Relaxed structures: In2SnBi2

Biaxial strain was applied to In2SnBi2 in the (100) plane. Positive strain is tensile. Indices refer to the conventional cell of the ordered crystal (C2/m). The atoms and the rest of the lattice relaxed, so that the only stress is the imposed one.

In2SnBi2 (C2/m), relaxed in r2SCAN (our DFT code):
{"group": "C2/m", "cell": {"a": 9.137, "b": 5.936, "c": 11.554, "beta": 108.64}, "sites": [["Bi", "4i", 0.057, 0.5, 0.6613], ["Bi", "4i", 0.1713, 0.5, 0.9772], ["In", "4i", 0.0516, 0, 0.1506], ["In", "4i", 0.1411, 0, 0.4357], ["Sn", "4i", 0.2271, 0, 0.7177]]}

In2SnBi2 (C2/m), relaxed in PBEsol (our DFT code):
{"group": "C2/m", "cell": {"a": 9.027, "b": 5.793, "c": 11.479, "beta": 109.17}, "sites": [["Bi", "4i", 0.0543, 0.5, 0.6578], ["Bi", "4i", 0.1651, 0.5, 0.9698], ["In", "4i", 0.0512, 0, 0.1521], ["In", "4i", 0.1437, 0, 0.4412], ["Sn", "4i", 0.2336, 0, 0.7271]]}

In2SnBi2 (C2/m), relaxed in r2SCAN+SOC (our DFT code):
{"group": "C2/m", "cell": {"a": 9.25, "b": 5.935, "c": 11.562, "beta": 108.71}, "sites": [["Bi", "4i", 0.0565, 0.5, 0.6599], ["Bi", "4i", 0.1694, 0.5, 0.9774], ["In", "4i", 0.0508, 0, 0.1496], ["In", "4i", 0.1406, 0, 0.4344], ["Sn", "4i", 0.2276, 0, 0.7161]]}

In2SnBi2 (C2/m), relaxed in MS-B86bl (VASP):
{"group": "C2/m", "cell": {"a": 9.09, "b": 5.844, "c": 11.549, "beta": 109.14}, "sites": [["Bi", "4i", 0.0555, 0.5, 0.6588], ["Bi", "4i", 0.1663, 0.5, 0.9711], ["In", "4i", 0.0491, 0, 0.1512], ["In", "4i", 0.1434, 0, 0.4401], ["Sn", "4i", 0.2327, 0, 0.7253]]}

In2SnBi2 (C2/m), relaxed in HSE06 (our DFT code):
{"group": "C2/m", "cell": {"a": 9.126, "b": 5.874, "c": 11.561, "beta": 108.86}, "sites": [["Bi", "4i", 0.0555, 0.5, 0.6605], ["Bi", "4i", 0.1682, 0.5, 0.9744], ["In", "4i", 0.0521, 0, 0.1514], ["In", "4i", 0.1433, 0, 0.4394], ["Sn", "4i", 0.231, 0, 0.7235]]}

In2SnBi2 (C2/m), relaxed in rev-vdW-DF2 (CP2K):
{"group": "C2/m", "cell": {"a": 9.37, "b": 5.95, "c": 11.756, "beta": 108.75}, "sites": [["Bi", "4i", 0.054, 0.5, 0.6587], ["Bi", "4i", 0.1663, 0.5, 0.974], ["In", "4i", 0.0515, 0, 0.1503], ["In", "4i", 0.1442, 0, 0.4393], ["Sn", "4i", 0.233, 0, 0.7252]]}

In2SnBi2 (C2/m), -1% biaxial strain in the (100) plane, relaxed in r2SCAN (our DFT code):
{"group": "C2/m", "cell": {"a": 9.193, "b": 5.877, "c": 11.441, "beta": 107.81}, "sites": [["Bi", "4i", 0.0569, 0.5, 0.6612], ["Bi", "4i", 0.1704, 0.5, 0.9768], ["In", "4i", 0.0497, 0, 0.1492], ["In", "4i", 0.14, 0, 0.4343], ["Sn", "4i", 0.228, 0, 0.7171]]}

In2SnBi2 (C2/m), -1% biaxial strain in the (100) plane, relaxed in PBEsol (our DFT code):
{"group": "C2/m", "cell": {"a": 9.074, "b": 5.735, "c": 11.364, "beta": 108.37}, "sites": [["Bi", "4i", 0.0538, 0.5, 0.6576], ["Bi", "4i", 0.1641, 0.5, 0.9693], ["In", "4i", 0.05, 0, 0.1513], ["In", "4i", 0.1433, 0, 0.4406], ["Sn", "4i", 0.2343, 0, 0.7273]]}

In2SnBi2 (C2/m), -1% biaxial strain in the (100) plane, relaxed in HSE06 (our DFT code):
{"group": "C2/m", "cell": {"a": 9.173, "b": 5.818, "c": 11.452, "beta": 108.18}, "sites": [["Bi", "4i", 0.0553, 0.5, 0.6603], ["Bi", "4i", 0.1676, 0.5, 0.9741], ["In", "4i", 0.051, 0, 0.1505], ["In", "4i", 0.1427, 0, 0.4384], ["Sn", "4i", 0.2317, 0, 0.7232]]}

In2SnBi2 (C2/m), -0.5% biaxial strain in the (100) plane, relaxed in r2SCAN (our DFT code):
{"group": "C2/m", "cell": {"a": 9.165, "b": 5.906, "c": 11.499, "beta": 108.27}, "sites": [["Bi", "4i", 0.0568, 0.5, 0.6612], ["Bi", "4i", 0.1706, 0.5, 0.977], ["In", "4i", 0.0508, 0, 0.15], ["In", "4i", 0.1406, 0, 0.4351], ["Sn", "4i", 0.2276, 0, 0.7177]]}

In2SnBi2 (C2/m), -0.5% biaxial strain in the (100) plane, relaxed in PBEsol (our DFT code):
{"group": "C2/m", "cell": {"a": 9.05, "b": 5.764, "c": 11.421, "beta": 108.82}, "sites": [["Bi", "4i", 0.0541, 0.5, 0.6578], ["Bi", "4i", 0.1647, 0.5, 0.9698], ["In", "4i", 0.0505, 0, 0.1517], ["In", "4i", 0.1434, 0, 0.4408], ["Sn", "4i", 0.2338, 0, 0.7271]]}

In2SnBi2 (C2/m), -0.5% biaxial strain in the (100) plane, relaxed in HSE06 (our DFT code):
{"group": "C2/m", "cell": {"a": 9.148, "b": 5.847, "c": 11.51, "beta": 108.55}, "sites": [["Bi", "4i", 0.0555, 0.5, 0.6604], ["Bi", "4i", 0.168, 0.5, 0.9744], ["In", "4i", 0.0514, 0, 0.1509], ["In", "4i", 0.1429, 0, 0.4388], ["Sn", "4i", 0.2313, 0, 0.7233]]}

In2SnBi2 (C2/m), +0.5% biaxial strain in the (100) plane, relaxed in r2SCAN (our DFT code):
{"group": "C2/m", "cell": {"a": 9.109, "b": 5.966, "c": 11.613, "beta": 109.04}, "sites": [["Bi", "4i", 0.057, 0.5, 0.6614], ["Bi", "4i", 0.1719, 0.5, 0.9776], ["In", "4i", 0.0526, 0, 0.1513], ["In", "4i", 0.1419, 0, 0.4365], ["Sn", "4i", 0.2265, 0, 0.7181]]}

In2SnBi2 (C2/m), +0.5% biaxial strain in the (100) plane, relaxed in PBEsol (our DFT code):
{"group": "C2/m", "cell": {"a": 8.998, "b": 5.822, "c": 11.535, "beta": 109.54}, "sites": [["Bi", "4i", 0.0545, 0.5, 0.6578], ["Bi", "4i", 0.1654, 0.5, 0.9698], ["In", "4i", 0.0515, 0, 0.1526], ["In", "4i", 0.144, 0, 0.4418], ["Sn", "4i", 0.2334, 0, 0.7274]]}

In2SnBi2 (C2/m), +0.5% biaxial strain in the (100) plane, relaxed in HSE06 (our DFT code):
{"group": "C2/m", "cell": {"a": 9.095, "b": 5.906, "c": 11.625, "beta": 109.21}, "sites": [["Bi", "4i", 0.0555, 0.5, 0.6605], ["Bi", "4i", 0.1687, 0.5, 0.9747], ["In", "4i", 0.0525, 0, 0.1519], ["In", "4i", 0.1438, 0, 0.4399], ["Sn", "4i", 0.2305, 0, 0.7236]]}

In2SnBi2 (C2/m), +1% biaxial strain in the (100) plane, relaxed in r2SCAN (our DFT code):
{"group": "C2/m", "cell": {"a": 9.073, "b": 5.995, "c": 11.671, "beta": 109.48}, "sites": [["Bi", "4i", 0.0568, 0.5, 0.6614], ["Bi", "4i", 0.1727, 0.5, 0.9779], ["In", "4i", 0.0537, 0, 0.152], ["In", "4i", 0.1429, 0, 0.4374], ["Sn", "4i", 0.2258, 0, 0.7185]]}

In2SnBi2 (C2/m), +1% biaxial strain in the (100) plane, relaxed in PBEsol (our DFT code):
{"group": "C2/m", "cell": {"a": 8.964, "b": 5.851, "c": 11.592, "beta": 109.98}, "sites": [["Bi", "4i", 0.0546, 0.5, 0.6576], ["Bi", "4i", 0.1656, 0.5, 0.9695], ["In", "4i", 0.0519, 0, 0.1531], ["In", "4i", 0.1445, 0, 0.4427], ["Sn", "4i", 0.2335, 0, 0.7281]]}

In2SnBi2 (C2/m), +1% biaxial strain in the (100) plane, relaxed in r2SCAN+SOC (our DFT code):
{"group": "C2/m", "cell": {"a": 9.176, "b": 5.992, "c": 11.669, "beta": 109.47}, "sites": [["Bi", "4i", 0.0563, 0.5, 0.6598], ["Bi", "4i", 0.1713, 0.5, 0.9784], ["In", "4i", 0.0535, 0, 0.1515], ["In", "4i", 0.1422, 0, 0.4364], ["Sn", "4i", 0.2267, 0, 0.7172]]}

In2SnBi2 (C2/m), +1% biaxial strain in the (100) plane, relaxed in MS-B86bl (VASP):
{"group": "C2/m", "cell": {"a": 9.03, "b": 5.9, "c": 11.666, "beta": 109.93}, "sites": [["Bi", "4i", 0.0535, 0.5, 0.6592], ["Bi", "4i", 0.1671, 0.5, 0.9718], ["In", "4i", 0.0528, 0, 0.1526], ["In", "4i", 0.1462, 0, 0.4416], ["Sn", "4i", 0.2289, 0, 0.7259]]}

In2SnBi2 (C2/m), +1% biaxial strain in the (100) plane, relaxed in HSE06 (our DFT code):
{"group": "C2/m", "cell": {"a": 9.062, "b": 5.935, "c": 11.682, "beta": 109.61}, "sites": [["Bi", "4i", 0.0553, 0.5, 0.6604], ["Bi", "4i", 0.1691, 0.5, 0.9746], ["In", "4i", 0.0531, 0, 0.1524], ["In", "4i", 0.1444, 0, 0.4406], ["Sn", "4i", 0.2301, 0, 0.7241]]}

In2SnBi2 (C2/m), +1% biaxial strain in the (100) plane, relaxed in rev-vdW-DF2 (CP2K):
{"group": "C2/m", "cell": {"a": 9.293, "b": 6.011, "c": 11.876, "beta": 109.48}, "sites": [["Bi", "4i", 0.0541, 0.5, 0.6585], ["Bi", "4i", 0.1674, 0.5, 0.9739], ["In", "4i", 0.0521, 0, 0.1513], ["In", "4i", 0.1448, 0, 0.4403], ["Sn", "4i", 0.2324, 0, 0.7257]]}

In2SnBi2 (C2/m), +1% biaxial strain in the (100) plane, other dimensions held, relaxed in r2SCAN (our DFT code):
{"group": "C2/m", "cell": {"a": 9.147, "b": 5.995, "c": 11.672, "beta": 108.81}, "sites": [["Bi", "4i", 0.0572, 0.5, 0.6623], ["Bi", "4i", 0.1727, 0.5, 0.9787], ["In", "4i", 0.0528, 0, 0.1512], ["In", "4i", 0.1421, 0, 0.4362], ["Sn", "4i", 0.2254, 0, 0.7172]]}

In2SnBi2 (C2/m), +1% biaxial strain in the (100) plane, other dimensions held, relaxed in PBEsol (our DFT code):
{"group": "C2/m", "cell": {"a": 9.038, "b": 5.851, "c": 11.593, "beta": 109.35}, "sites": [["Bi", "4i", 0.0545, 0.5, 0.6588], ["Bi", "4i", 0.1664, 0.5, 0.9716], ["In", "4i", 0.0516, 0, 0.1525], ["In", "4i", 0.144, 0, 0.4413], ["Sn", "4i", 0.2321, 0, 0.7263]]}

In2SnBi2 (C2/m), +1% biaxial strain in the (100) plane, other dimensions held, relaxed in HSE06 (our DFT code):
{"group": "C2/m", "cell": {"a": 9.132, "b": 5.935, "c": 11.683, "beta": 109.09}, "sites": [["Bi", "4i", 0.0556, 0.5, 0.6614], ["Bi", "4i", 0.1696, 0.5, 0.976], ["In", "4i", 0.0527, 0, 0.1518], ["In", "4i", 0.1441, 0, 0.4396], ["Sn", "4i", 0.2295, 0, 0.7229]]}
